Tetragonal IrCu from first principles

IrCu was derived from PtCu (P4mm; itself made from Cu by substitution) by replacing Pt by Ir.

How was it computed?
Structure relaxed by r2SCAN in our DFT code. Relaxed separately: the hybrid HSE06 (our DFT code).

Computing times, on virtual CPUs of a shared AMD EPYC server
Method | k-points | One run
r2SCAN (our DFT code) | 13×13×3 | 62 s on 1 CPU
OFR2 (VASP) | 13×13×3 | not given
r2SCAN+SOC (our DFT code) | 13×13×3 | 1.8 min on 1 CPU
HSE06 (our DFT code) | 11×11×3 | 69 s on 4 CPUs
HSE12 (our DFT code) | 11×11×3 | 76 s on 4 CPUs
One run is the wall time to compute the 6-atom cell from scratch, at fixed geometry with those k-points, plus any analysis of its bands, orbitals and charges, which differs between methods.

The plasma energy is the unscreened one, from the bands' slopes on the Fermi surface, which was sampled on a fine grid of its own, and not on the k-mesh. It is not the plasmon's energy, which is shifted by transitions between bands. Among metals that have been measured, Drude fits to optical data mostly come within 10% of such values for simple and noble metals. They are up to about 40% lower for transition metals and their compounds, and lower still for strongly correlated ones. The mean over directions is a root mean square. Spin-orbit coupling can matter with Ir: in tests on metals with 5d elements, it lowered the plasma energy by 5% typically and 17% at most. The resistivity is only the part that phonons cause in a perfect, ordered crystal, by the Boltzmann equation with harmonic phonons and no thermal expansion. In tests, half of 74 compounds measured 1.1 to 2 times r2SCAN's value, or 1.2 to 2.1 times PBEsol's, in part from their defects. A quarter measured more, carbides often several times as much, and a few about a third less than was computed. Spin-orbit coupling is left out, and can matter with Ir: in tests with Ta, W, Re, Ir and Pt, leaving it out put the resistivity 4 to 36% low. The mean over directions is the inverse of the mean conductivity, and is near a polycrystal's value. HSE06 tends to make a metal's bands too wide and its moments too large, so a GGA is often nearer to measurement.

What does the calculation predict?
Property | r2SCAN | HSE06
Formation energy (eV/atom) | 0.129 | 0.164
Volume per atom (Å³) | 13.01 | 13.09
Resistivity from phonons at 300 K (mean over directions), in μΩ cm | 18.1 | n/a
Drude plasma energy (mean over directions), in eV | 5.19 | n/a

It has no band gap in r2SCAN, and the states at the Fermi level are mainly Ir d. It has none in HSE06 or HSE12 either. BLYP in the program VASP disagrees on the volume per atom, giving 14.25 Å³.

What is known of its stability?
At 0 K, r2SCAN finds no imaginary vibration in a supercell of 300 atoms. In r2SCAN it is unstable against its elements.

Where are the atoms?
The crystal is tetragonal, P4mm (No. 99), with a = 2.694 Å, c = 10.751 Å. Its sites are Cu 1a (0, 0, 0.0097), 1b (1/2, 1/2, 0.1614), 1b (1/2, 1/2, 0.4950); Ir 1a (0, 0, 0.3267), 1a (0, 0, 0.6689), 1b (1/2, 1/2, 0.8383).